Relaxed structures: Mo2SSe3

In Mo2SSe3, one Se atom in 12 (site 1 of 3) was replaced by As, Sb or I. All runs used one cell of 24 atoms, in which the atoms and the lattice relaxed.

As substituting for Se (site 1 of 3) in Mo2SSe3 (P3m1), 1 in 12, relaxed in r2SCAN+D3(BJ) (VASP):
{"group": "P3m1", "cell": {"a": 6.56, "c": 12.602}, "sites": [["As", "1a", 0, 0, 0.8804], ["Mo", "1a", 0, 0, 0.2553], ["Mo", "1c", "2/3", "1/3", 0.7507], ["Mo", "3d", 0.0002, 0.5001, 0.2546], ["Mo", "3d", 0.1664, 0.3328, 0.75], ["S", "1c", "2/3", "1/3", 0.3739], ["S", "3d", 0.1669, 0.3338, 0.3742], ["Se", "1a", 0, 0, 0.6182], ["Se", "1c", "2/3", "1/3", 0.122], ["Se", "3d", 0.0006, 0.5003, 0.8811], ["Se", "3d", 0.1659, 0.3319, 0.1218], ["Se", "3d", 0.5012, 0.0023, 0.618]]}

As substituting for Se (site 1 of 3) in Mo2SSe3 (P3m1), 1 in 12, relaxed in PBE+D3(BJ) (VASP):
{"group": "P3m1", "cell": {"a": 6.508, "c": 12.33}, "sites": [["As", "1a", 0, 0, 0.8865], ["Mo", "1a", 0, 0, 0.2554], ["Mo", "1c", "2/3", "1/3", 0.751], ["Mo", "3d", 0.0003, 0.5001, 0.2545], ["Mo", "3d", 0.1666, 0.3332, 0.7505], ["S", "1c", "2/3", "1/3", 0.3772], ["S", "3d", 0.167, 0.334, 0.3777], ["Se", "1a", 0, 0, 0.6144], ["Se", "1c", "2/3", "1/3", 0.1175], ["Se", "3d", 0.0006, 0.5003, 0.8858], ["Se", "3d", 0.1656, 0.3312, 0.1172], ["Se", "3d", 0.501, 0.0019, 0.6137]]}

Sb substituting for Se (site 1 of 3) in Mo2SSe3 (P3m1), 1 in 12, spin-polarized, relaxed in r2SCAN+D3(BJ) (VASP):
{"group": "P3m1", "cell": {"a": 6.542, "c": 12.96}, "sites": [["Mo", "1a", 0, 0, 0.2593], ["Mo", "1c", "2/3", "1/3", 0.7432], ["Mo", "3d", 0.1653, 0.3307, 0.7416], ["Mo", "3d", 0.5001, 0.0003, 0.2603], ["S", "1c", "2/3", "1/3", 0.3763], ["S", "3d", 0.1663, 0.3327, 0.3761], ["Sb", "1a", 0, 0, 0.8974], ["Se", "1a", 0, 0, 0.6137], ["Se", "1c", "2/3", "1/3", 0.13], ["Se", "3d", 0.1674, 0.3349, 0.1303], ["Se", "3d", 0.5003, 0.0006, 0.6138], ["Se", "3d", 0.5004, 0.0007, 0.8714]]}

Sb substituting for Se (site 1 of 3) in Mo2SSe3 (P3m1), 1 in 12, spin-polarized, relaxed in PBE+D3(BJ) (VASP):
{"group": "P3m1", "cell": {"a": 6.49, "c": 12.654}, "sites": [["Mo", "1a", 0, 0, 0.2586], ["Mo", "1c", "2/3", "1/3", 0.7443], ["Mo", "3d", 0.1659, 0.3318, 0.7423], ["Mo", "3d", 0.5002, 0.0004, 0.2599], ["S", "1c", "2/3", "1/3", 0.3795], ["S", "3d", 0.1663, 0.3326, 0.3792], ["Sb", "1a", 0, 0, 0.9031], ["Se", "1a", 0, 0, 0.6101], ["Se", "1c", "2/3", "1/3", 0.1246], ["Se", "3d", 0.1676, 0.3352, 0.1249], ["Se", "3d", 0.5001, 0.0003, 0.6098], ["Se", "3d", 0.5004, 0.0008, 0.8771]]}

I substituting for Se (site 1 of 3) in Mo2SSe3 (P3m1), 1 in 12, relaxed in r2SCAN+D3(BJ) (VASP):
{"group": "P3m1", "cell": {"a": 6.555, "c": 12.961}, "sites": [["I", "1a", 0, 0, 0.8961], ["Mo", "1a", 0, 0, 0.259], ["Mo", "1c", "2/3", "1/3", 0.7431], ["Mo", "3d", 0.1699, 0.3398, 0.7427], ["Mo", "3d", 0.5001, 0.0002, 0.2596], ["S", "1c", "2/3", "1/3", 0.3758], ["S", "3d", 0.1665, 0.3329, 0.3756], ["Se", "1a", 0, 0, 0.6171], ["Se", "1c", "2/3", "1/3", 0.1294], ["Se", "3d", 0.001, 0.5005, 0.6133], ["Se", "3d", 0.1673, 0.3347, 0.1298], ["Se", "3d", 0.5003, 0.0006, 0.8723]]}

I substituting for Se (site 1 of 3) in Mo2SSe3 (P3m1), 1 in 12, relaxed in PBE+D3(BJ) (VASP):
{"group": "P3m1", "cell": {"a": 6.501, "c": 12.686}, "sites": [["I", "1a", 0, 0, 0.8988], ["Mo", "1a", 0, 0, 0.259], ["Mo", "1c", "2/3", "1/3", 0.7436], ["Mo", "3d", 0.1692, 0.3384, 0.7431], ["Mo", "3d", 0.5002, 0.0004, 0.2597], ["S", "1c", "2/3", "1/3", 0.3793], ["S", "3d", 0.1665, 0.3329, 0.3791], ["Se", "1a", 0, 0, 0.6123], ["Se", "1c", "2/3", "1/3", 0.1248], ["Se", "3d", 0.0009, 0.5005, 0.6093], ["Se", "3d", 0.1675, 0.3351, 0.1254], ["Se", "3d", 0.5003, 0.0006, 0.8775]]}
